Crystal record: TiSnSe4O12 (P-1)

This crystal was built from SnSe2O6 (P21/c) by replacing 50% of the Sn by Ti in an ordered pattern.

Method
We optimised the atoms and lattice with plane-wave PBEsol in VASP, keeping the symmetry. We then ran the hybrid B3LYP (VASP) on the result. For comparison we relaxed it with the machine-learned potential SevenNet-0.

Computing times, on virtual CPUs of a shared server
Method | k-points | One run
PBEsol (VASP) | 5×3×3 | 4.2 min on 4 CPUs
r2SCAN+rVV10 (VASP) | 5×3×3 | 7.6 min on 8 CPUs
B3LYP (VASP) | 3×2×2 | 14 min on 8 CPUs
SevenNet-0 | n/a | under 1 s on 1 CPU
One run is the wall time to compute the 18-atom cell from scratch, at fixed geometry with those k-points, plus any analysis of its bands, orbitals and charges, which differs between methods.

The B3LYP k-mesh misses a band edge, which was reached by a step of 0.10 eV along the PBEsol bands.

Structure
data_TiSnSe4O12
_symmetry_space_group_name_H-M 'P-1'
_symmetry_Int_Tables_number 2
_cell_length_a 4.807
_cell_length_b 6.721
_cell_length_c 8.528
_cell_angle_alpha 90.57
_cell_angle_beta 92.67
_cell_angle_gamma 109.14
loop_
_atom_site_label
_atom_site_fract_x
_atom_site_fract_y
_atom_site_fract_z
O1 0.1851 0.7327 0.0808
O2 0.1187 0.3451 0.6632
O3 0.1963 0.0698 0.8508
O4 0.2129 0.3899 0.3524
O5 0.6472 0.248 0.4616
O6 0.4546 0.2152 0.1613
Se1 0.1701 0.3221 0.8615
Se2 0.324 0.1721 0.35
Ti1 0 0.5 0.5
Sn1 0.5 0 0

Stability
At 0 K, SevenNet-0 finds no imaginary vibration in a supercell of 36 atoms.

Properties
Property | Method and value
Band gap (eV) | PBEsol gives 2.65, B3LYP gives 4.42
Formation energy (eV/atom) | PBEsol gives −1.371, SevenNet-0 gives −1.330
Volume per atom (Å³) | PBEsol gives 14.44, SevenNet-0 gives 15.62
Bulk modulus (GPa) | SevenNet-0 gives 29
Harmonic-mean electron mass (m_e) | PBEsol gives 2.273
Harmonic-mean hole mass (m_e) | PBEsol gives 2.26

In PBEsol the gap is indirect; the valence edge is mainly O p; the conduction edge is mainly Ti d.